Relaxed structures: PbSi

The crystal structure of PbSi was changed from I-4m2 to rocksalt, zinc blende, wurtzite or CsCl type. The composition was held, and the atoms and the lattice relaxed within each structure's symmetry.

PbSi (Pm-3m), unstable to distortion according to a learned potential, relaxed in PBE (VASP):
{"group": "Pm-3m", "cell": {"a": 3.638}, "sites": [["Pb", "1a", 0, 0, 0], ["Si", "1b", 0.5, 0.5, 0.5]]}
